Relaxed structures: Ca3SnO

In Ca3SnO, one Sn atom in 8 was replaced by Si, P or Sb. All runs used one cell of 40 atoms, in which the atoms and the lattice relaxed.

Ca3SnO (Pm-3m), relaxed in N12 (VASP):
{"group": "Pm-3m", "cell": {"a": 4.764}, "sites": [["Ca", "3c", 0, 0.5, 0.5], ["O", "1b", 0.5, 0.5, 0.5], ["Sn", "1a", 0, 0, 0]]}

Ca3SnO (Pm-3m), relaxed in HSE12 (our DFT code):
{"group": "Pm-3m", "cell": {"a": 4.822}, "sites": [["Ca", "3c", 0, 0.5, 0.5], ["O", "1b", 0.5, 0.5, 0.5], ["Sn", "1a", 0, 0, 0]]}

Si substituting for Sn in Ca3SnO (Pm-3m), 1 in 8, relaxed in r2SCAN (our DFT code):
{"group": "Pm-3m", "cell": {"a": 9.607}, "sites": [["Ca", "12i", 0, 0.2475, 0.2475], ["Ca", "12j", 0.2494, 0.2494, 0.5], ["O", "8g", 0.249, 0.249, 0.249], ["Si", "1a", 0, 0, 0], ["Sn", "1b", 0.5, 0.5, 0.5], ["Sn", "3c", 0, 0.5, 0.5], ["Sn", "3d", 0, 0, 0.5]]}

Si substituting for Sn in Ca3SnO (Pm-3m), 1 in 8, relaxed in PBEsol (our DFT code):
{"group": "Pm-3m", "cell": {"a": 9.516}, "sites": [["Ca", "12i", 0, 0.2474, 0.2474], ["Ca", "12j", 0.2494, 0.2494, 0.5], ["O", "8g", 0.2491, 0.2491, 0.2491], ["Si", "1a", 0, 0, 0], ["Sn", "1b", 0.5, 0.5, 0.5], ["Sn", "3c", 0, 0.5, 0.5], ["Sn", "3d", 0, 0, 0.5]]}

Si substituting for Sn in Ca3SnO (Pm-3m), 1 in 8, relaxed in N12 (VASP):
{"group": "Pm-3m", "cell": {"a": 9.491}, "sites": [["Ca", "12i", 0, 0.2465, 0.2465], ["Ca", "12j", 0.2493, 0.2493, 0.5], ["O", "8g", 0.249, 0.249, 0.249], ["Si", "1a", 0, 0, 0], ["Sn", "1b", 0.5, 0.5, 0.5], ["Sn", "3c", 0, 0.5, 0.5], ["Sn", "3d", 0, 0, 0.5]]}

Si substituting for Sn in Ca3SnO (Pm-3m), 1 in 8, relaxed in r2SCAN+D3(BJ) (our DFT code):
{"group": "Pm-3m", "cell": {"a": 9.548}, "sites": [["Ca", "12i", 0, 0.2475, 0.2475], ["Ca", "12j", 0.2495, 0.2495, 0.5], ["O", "8g", 0.249, 0.249, 0.249], ["Si", "1a", 0, 0, 0], ["Sn", "1b", 0.5, 0.5, 0.5], ["Sn", "3c", 0, 0.5, 0.5], ["Sn", "3d", 0, 0, 0.5]]}

Si substituting for Sn in Ca3SnO (Pm-3m), 1 in 8, relaxed in HSE12 (our DFT code):
{"group": "Pm-3m", "cell": {"a": 9.613}, "sites": [["Ca", "12i", 0, 0.2475, 0.2475], ["Ca", "12j", 0.2494, 0.2494, 0.5], ["O", "8g", 0.2489, 0.2489, 0.2489], ["Si", "1a", 0, 0, 0], ["Sn", "1b", 0.5, 0.5, 0.5], ["Sn", "3c", 0, 0.5, 0.5], ["Sn", "3d", 0, 0, 0.5]]}

Si substituting for Sn in Ca3SnO (Pm-3m), 1 in 8, relaxed in HSE06 (our DFT code):
{"group": "Pm-3m", "cell": {"a": 9.623}, "sites": [["Ca", "12i", 0, 0.2475, 0.2475], ["Ca", "12j", 0.2494, 0.2494, 0.5], ["O", "8g", 0.2489, 0.2489, 0.2489], ["Si", "1a", 0, 0, 0], ["Sn", "1b", 0.5, 0.5, 0.5], ["Sn", "3c", 0, 0.5, 0.5], ["Sn", "3d", 0, 0, 0.5]]}

P substituting for Sn in Ca3SnO (Pm-3m), 1 in 8, spin-polarized, relaxed in r2SCAN (our DFT code):
{"group": "Pm-3m", "cell": {"a": 9.588}, "sites": [["Ca", "12i", 0, 0.2489, 0.2489], ["Ca", "12j", 0.2494, 0.2494, 0.5], ["O", "8g", 0.2478, 0.2478, 0.2478], ["P", "1a", 0, 0, 0], ["Sn", "1b", 0.5, 0.5, 0.5], ["Sn", "3c", 0, 0.5, 0.5], ["Sn", "3d", 0, 0, 0.5]]}

P substituting for Sn in Ca3SnO (Pm-3m), 1 in 8, spin-polarized, relaxed in PBEsol (our DFT code):
{"group": "Pm-3m", "cell": {"a": 9.507}, "sites": [["Ca", "12i", 0, 0.2487, 0.2487], ["Ca", "12j", 0.2494, 0.2494, 0.5], ["O", "8g", 0.248, 0.248, 0.248], ["P", "1a", 0, 0, 0], ["Sn", "1b", 0.5, 0.5, 0.5], ["Sn", "3c", 0, 0.5, 0.5], ["Sn", "3d", 0, 0, 0.5]]}

P substituting for Sn in Ca3SnO (Pm-3m), 1 in 8, spin-polarized, relaxed in N12 (VASP):
{"group": "Pm-3m", "cell": {"a": 9.488}, "sites": [["Ca", "12i", 0, 0.2485, 0.2485], ["Ca", "12j", 0.2494, 0.2494, 0.5], ["O", "8g", 0.248, 0.248, 0.248], ["P", "1a", 0, 0, 0], ["Sn", "1b", 0.5, 0.5, 0.5], ["Sn", "3c", 0, 0.5, 0.5], ["Sn", "3d", 0, 0, 0.5]]}

P substituting for Sn in Ca3SnO (Pm-3m), 1 in 8, spin-polarized, relaxed in r2SCAN+D3(BJ) (our DFT code):
{"group": "Pm-3m", "cell": {"a": 9.529}, "sites": [["Ca", "12i", 0, 0.2488, 0.2488], ["Ca", "12j", 0.2494, 0.2494, 0.5], ["O", "8g", 0.2479, 0.2479, 0.2479], ["P", "1a", 0, 0, 0], ["Sn", "1b", 0.5, 0.5, 0.5], ["Sn", "3c", 0, 0.5, 0.5], ["Sn", "3d", 0, 0, 0.5]]}

Sb substituting for Sn in Ca3SnO (Pm-3m), 1 in 8, spin-polarized, relaxed in r2SCAN (our DFT code):
{"group": "Pm-3m", "cell": {"a": 9.627}, "sites": [["Ca", "12i", 0, 0.252, 0.252], ["Ca", "12j", 0.2501, 0.2501, 0.5], ["O", "8g", 0.2491, 0.2491, 0.2491], ["Sb", "1a", 0, 0, 0], ["Sn", "1b", 0.5, 0.5, 0.5], ["Sn", "3c", 0, 0.5, 0.5], ["Sn", "3d", 0, 0, 0.5]]}

Sb substituting for Sn in Ca3SnO (Pm-3m), 1 in 8, spin-polarized, relaxed in PBEsol (our DFT code):
{"group": "Pm-3m", "cell": {"a": 9.544}, "sites": [["Ca", "12i", 0, 0.2519, 0.2519], ["Ca", "12j", 0.2501, 0.2501, 0.5], ["O", "8g", 0.2491, 0.2491, 0.2491], ["Sb", "1a", 0, 0, 0], ["Sn", "1b", 0.5, 0.5, 0.5], ["Sn", "3c", 0, 0.5, 0.5], ["Sn", "3d", 0, 0, 0.5]]}

Sb substituting for Sn in Ca3SnO (Pm-3m), 1 in 8, spin-polarized, relaxed in N12 (VASP):
{"group": "Pm-3m", "cell": {"a": 9.527}, "sites": [["Ca", "12i", 0, 0.2519, 0.2519], ["Ca", "12j", 0.2501, 0.2501, 0.5], ["O", "8g", 0.2491, 0.2491, 0.2491], ["Sb", "1a", 0, 0, 0], ["Sn", "1b", 0.5, 0.5, 0.5], ["Sn", "3c", 0, 0.5, 0.5], ["Sn", "3d", 0, 0, 0.5]]}

Sb substituting for Sn in Ca3SnO (Pm-3m), 1 in 8, spin-polarized, relaxed in r2SCAN+D3(BJ) (our DFT code):
{"group": "Pm-3m", "cell": {"a": 9.567}, "sites": [["Ca", "12i", 0, 0.2519, 0.2519], ["Ca", "12j", 0.2501, 0.2501, 0.5], ["O", "8g", 0.2491, 0.2491, 0.2491], ["Sb", "1a", 0, 0, 0], ["Sn", "1b", 0.5, 0.5, 0.5], ["Sn", "3c", 0, 0.5, 0.5], ["Sn", "3d", 0, 0, 0.5]]}
